Relaxed structures: Ti4N

In Ti4N, a fraction x of the N atoms was replaced by C. Every composition used one cell of 10 atoms with 2 of these sites, and the atoms and the lattice relaxed.

Ti4N (Pm-3m), relaxed in BLYP (Quantum ESPRESSO):
{"group": "Pm-3m", "cell": {"a": 4.208}, "sites": [["N", "1b", 0.5, 0.5, 0.5], ["Ti", "1a", 0, 0, 0], ["Ti", "3c", 0, 0.5, 0.5]]}

Ti4N (Pm-3m), relaxed in OFR2 (VASP):
{"group": "Pm-3m", "cell": {"a": 4.143}, "sites": [["N", "1b", 0.5, 0.5, 0.5], ["Ti", "1a", 0, 0, 0], ["Ti", "3c", 0, 0.5, 0.5]]}

Ti4N (Pm-3m), relaxed in vdW-DF-cx (SIESTA):
{"group": "Pm-3m", "cell": {"a": 4.138}, "sites": [["N", "1b", 0.5, 0.5, 0.5], ["Ti", "1a", 0, 0, 0], ["Ti", "3c", 0, 0.5, 0.5]]}

Ti8CN (Fm-3m), relaxed in PBEsol (our DFT code):
{"group": "Fm-3m", "cell": {"a": 8.304}, "sites": [["C", "4a", 0, 0, 0], ["N", "4b", 0, 0, 0.5], ["Ti", "8c", 0.25, 0.25, 0.25], ["Ti", "24e", 0, 0, 0.2523]]}

Ti8CN (Fm-3m), relaxed in BLYP (Quantum ESPRESSO):
{"group": "Fm-3m", "cell": {"a": 8.474}, "sites": [["C", "4a", 0, 0, 0], ["N", "4b", 0, 0, 0.5], ["Ti", "8c", 0.25, 0.25, 0.25], ["Ti", "24e", 0, 0, 0.252]]}

Ti8CN (Fm-3m), relaxed in LAK (VASP):
{"group": "Fm-3m", "cell": {"a": 8.474}, "sites": [["C", "4a", 0, 0, 0], ["N", "4b", 0, 0, 0.5], ["Ti", "8c", 0.25, 0.25, 0.25], ["Ti", "24e", 0, 0, 0.2522]]}

Ti8CN (Fm-3m), relaxed in OFR2 (VASP):
{"group": "Fm-3m", "cell": {"a": 8.35}, "sites": [["C", "4a", 0, 0, 0], ["N", "4b", 0, 0, 0.5], ["Ti", "8c", 0.25, 0.25, 0.25], ["Ti", "24e", 0, 0, 0.2525]]}

Ti8CN (Fm-3m), relaxed in HISS (our DFT code):
{"group": "Fm-3m", "cell": {"a": 8.334}, "sites": [["C", "4a", 0, 0, 0], ["N", "4b", 0, 0, 0.5], ["Ti", "8c", 0.25, 0.25, 0.25], ["Ti", "24e", 0, 0, 0.2536]]}

Ti8CN (Fm-3m), relaxed in HSE06 (our DFT code):
{"group": "Fm-3m", "cell": {"a": 8.348}, "sites": [["C", "4a", 0, 0, 0], ["N", "4b", 0, 0, 0.5], ["Ti", "8c", 0.25, 0.25, 0.25], ["Ti", "24e", 0, 0, 0.2532]]}

Ti8CN (Fm-3m), relaxed in vdW-DF-cx (SIESTA):
{"group": "Fm-3m", "cell": {"a": 8.337}, "sites": [["C", "4a", 0, 0, 0], ["N", "4b", 0, 0, 0.5], ["Ti", "8c", 0.25, 0.25, 0.25], ["Ti", "24e", 0, 0, 0.2521]]}

Ti4C (Pm-3m), relaxed in LAK (VASP):
{"group": "Pm-3m", "cell": {"a": 4.267}, "sites": [["C", "1b", 0.5, 0.5, 0.5], ["Ti", "1a", 0, 0, 0], ["Ti", "3c", 0, 0.5, 0.5]]}

Ti4C (Pm-3m), relaxed in OFR2 (VASP):
{"group": "Pm-3m", "cell": {"a": 4.208}, "sites": [["C", "1b", 0.5, 0.5, 0.5], ["Ti", "1a", 0, 0, 0], ["Ti", "3c", 0, 0.5, 0.5]]}

Ti4C (Pm-3m), relaxed in HISS (our DFT code):
{"group": "Pm-3m", "cell": {"a": 4.199}, "sites": [["C", "1b", 0.5, 0.5, 0.5], ["Ti", "1a", 0, 0, 0], ["Ti", "3c", 0, 0.5, 0.5]]}
